Computed properties of Y4Cd4Al3Ga (Imm2)

This crystal was derived from YZnAl (P63/mmc) by replacing Zn by Cd, then replacing 25% of the Al by Ga in an ordered pattern.

VASP relaxed the cell in r2SCAN, with PBE PAW potentials (Al, Ga_d, Y_sv, Cd), a 450 eV cutoff, Gaussian smearing of 0.1 eV. That geometry also served for BEEF-vdW (VASP). A copy was also relaxed with PBEsol (VASP) and the machine-learned potential PET-OMat-S.

Computing times, on virtual CPUs of a shared Intel Xeon server
Method | k-points | One run
r2SCAN (VASP) | 8×8×8 | not given
r2SCAN (GPAW) | 8×8×8 | 17 min on 8 CPUs
PBEsol (VASP) | 8×8×8 | not given
BEEF-vdW (VASP) | 8×8×8 | not given
PET-OMat-S | n/a | under 1 s on 1 CPU
One run is the wall time to compute the 12-atom cell from scratch, at fixed geometry with those k-points, plus any analysis of its bands, orbitals and charges, which differs between methods.

A machine-learned potential finds that this structure, once disturbed, distorts and gains at least 24 meV per atom. BEEF-vdW is a GGA with nonlocal correlation for dispersion forces, fitted with surface chemistry in mind. The density of states is a broadened average over interpolated bands, and can be 20% or more from the value at the Fermi level itself.

The crystal is orthorhombic (Imm2). Its primitive cell in fractional coordinates:
a, b, c = 4.651, 8.081, 8.626 Å; α, β, γ = 117.93°, 105.64°, 90°
Ga 0.625 0.96 0.25
Al 0.125 0.4572 0.25
Al 0.3765 0.043 0.7531
Al 0.8735 0.5399 0.7469
Cd 0.8807 0.214 0.7613
Cd 0.3693 0.7026 0.7387
Cd 0.125 0.7905 0.25
Cd 0.625 0.2926 0.25
Y 0.0004 0.9955 0.0008
Y 0.5003 0.5053 0.0005
Y 0.7497 0.7548 0.4995
Y 0.2496 0.2447 0.4992

Formation energy (eV/atom): r2SCAN gives −0.475, PBEsol gives −0.444, PET-OMat-S gives −0.414
Volume per atom (Å³): r2SCAN gives 22.73, PBEsol gives 21.98, PET-OMat-S gives 22.89
Density of states within 0.4 eV of E_F (states/eV per atom): r2SCAN gives 0.54, PBEsol gives 0.60, BEEF-vdW gives 0.60

It has no band gap in r2SCAN, and the states at the Fermi level are mainly Y d.

At 0 K, PET-OMat-S finds it unstable, with imaginary vibration at the zone centre (down to 97i cm⁻¹).